Monoclinic Be8FeSi4 from first principles

The starting structure is that of Be12Fe (I4/mmm), with the Be on one of its sites replaced by Si.

Method
VASP relaxed the atoms and the lattice in PBE, with PBE PAW potentials (Be, Si, Fe_pv), a 520 eV cutoff, Gaussian smearing of 0.1 eV and 5×5×5 k-points along the computed cell's own vectors. The spins are collinear and spin–orbit coupling is left out, so no moment has an orbital part. An atom's moment is the part within a sphere round it, so the atoms' moments needn't add up to the cell's. In a test, such moments on V to Ni lay typically 0.2 to 0.4 μB from measured ordered moments. In a test, a search of spin orders like the one below ended with antiparallel spins for three in four known antiferromagnets, and with parallel ones for seven in eight ferromagnets.

Computing times, on virtual CPUs of a shared server
Method | k-points | Work | Runs | Total CPU time
PBE (VASP) | 5×5×5 | 1 cell of 26 atoms, relaxed | 10 | 2.8 h
A total includes any relaxation, mostly from another method's geometry, and further runs for band edges, spin states, other properties or references, whose cells and meshes can differ.

A machine-learned potential finds that the relaxed structure, once disturbed, distorts and gains about 158 meV per atom or more. The relaxed crystal lies within 0.1 Å of the higher symmetry Immm. In a test of crystals so near a higher symmetry, about one in twenty had stopped over 1 meV per atom short of its minimum. The PBE formation energy is against the pure elements, each relaxed by the same method, and has no fitted corrections. In a test on known compounds, such values lay typically 0.05 eV per atom from measured enthalpies, and over 0.18 in one case of ten.

Structure
The crystal is monoclinic (C2/m). Its 26-atom cell in POSCAR format:
Be8FeSi4
1.0
3.9721 3.912 -2.1563
-3.9721 3.912 2.1563
3.9407 -3.912 6.4117
Be Si Fe
16 8 2
Direct
0.5 0 0
0.5 0.25 0.25
0 0.75 0.25
0 0.5 0
0.8024 0.0524 0.25
0.1976 0.4476 0.25
0.1946 0.1532 0.3478
0.8054 0.3468 0.1522
0.5 0.5 0.5
0.5 0.75 0.75
0 0.25 0.75
0 0 0.5
0.8024 0.5524 0.75
0.1976 0.9476 0.75
0.1946 0.6532 0.8478
0.8054 0.8468 0.6522
0.3403 0.3403 0
0.6597 0.6597 0
0.6611 0.6692 0.3303
0.3389 0.8308 0.1697
0.3403 0.8403 0.5
0.6597 0.1597 0.5
0.6611 0.1692 0.8303
0.3389 0.3308 0.6697
0 0 0
0 0.5 0.5

Spin moments in μB, in the same order of atoms:
PBE: 0.01 0.00 0.00 0.01 0.00 0.00 0.00 0.00 −0.01 0.00 0.00 −0.01 0.00 0.00 0.00 0.00 0.01 0.01 0.00 0.00 −0.01 −0.01 0.00 0.00 2.26 −2.26

Results
Net spin moment of the 26-atom cell: PBE gives 0.00 μB
Formation energy: PBE gives 0.262 eV/atom
Volume: PBE gives 10.22 Å³ per atom

In PBE the state given has antiparallel spins that cancel, and no gap or one of under 0.1 eV. Its spins started with sizes of 3 μB on Fe. The cell was doubled to hold this order. The crystal was first relaxed from a start with parallel spins, and two other patterns of signs were then tried at that geometry. The lower lay 20 meV per atom of Fe below the first state, so it was relaxed in its turn and is the one given. The first had parallel spins, with a net moment of 4.49 μB for this cell. An order that wasn't tried may lie lower. The relaxation kept the symmetry of the atoms and their starting spins. Any distortions of under 0.02 Å were then averaged out. The crystal started in the space group I4/mmm and ended in C2/m. That change may belong to this one state at 0 K, and need not be seen in a sample.

As the formation energy is positive, the crystal is unstable against its elements in this method.